Relaxed structures: CaIrCoSi2

The Co and Ir atoms of CaIrCoSi2 were arranged in different patterns on the sites that they share. All patterns used one cell of 15 atoms with 6 of these sites, and the atoms and the lattice relaxed.

CaIrCoSi2 (F222), I-4m2 order, relaxed in r2SCAN (VASP):
{"group": "F222", "cell": {"a": 5.633, "b": 5.634, "c": 9.987}, "sites": [["Ca", "4a", 0, 0, 0], ["Co", "4d", 0.25, 0.25, 0.75], ["Ir", "4c", 0.25, 0.25, 0.25], ["Si", "8g", 0, 0, 0.3718]]}

CaIrCoSi2 (F222), I-4m2 order, relaxed in PBEsol (VASP):
{"group": "F222", "cell": {"a": 5.597, "b": 5.599, "c": 9.946}, "sites": [["Ca", "4a", 0, 0, 0], ["Co", "4d", 0.25, 0.25, 0.75], ["Ir", "4c", 0.25, 0.25, 0.25], ["Si", "8g", 0, 0, 0.3733]]}

CaIrCoSi2 (F222), F222 order, relaxed in PBEsol (VASP):
{"group": "F222", "cell": {"a": 5.59, "b": 9.901, "c": 16.863}, "sites": [["Ca", "4a", 0, 0, 0], ["Ca", "8g", 0, 0, 0.3329], ["Co", "4c", 0.25, 0.25, 0.25], ["Co", "8h", 0.25, 0.25, 0.0828], ["Ir", "4d", 0.25, 0.25, 0.75], ["Ir", "8h", 0.25, 0.25, 0.583], ["Si", "8f", 0, 0.1264, 0.5], ["Si", "16k", 0.0152, 0.1283, 0.1665]]}

CaIrCoSi2 (C2), relaxed in PBEsol (VASP):
{"group": "C2", "cell": {"a": 5.625, "b": 16.796, "c": 5.686, "beta": 119.64}, "sites": [["Ca", "2a", 0, 0.3336, 0], ["Ca", "2a", 0, 0.6673, 0], ["Ca", "2a", 0, 0.9991, 0], ["Co", "2b", 0, 0.4154, 0.5], ["Co", "2b", 0, 0.7528, 0.5], ["Co", "2b", 0, 0.9155, 0.5], ["Ir", "2b", 0, 0.0816, 0.5], ["Ir", "2b", 0, 0.2533, 0.5], ["Ir", "2b", 0, 0.5815, 0.5], ["Si", "4c", 0.1206, 0.8367, 0.2577], ["Si", "4c", 0.1284, 0.4937, 0.2563], ["Si", "4c", 0.1343, 0.1696, 0.2543]]}
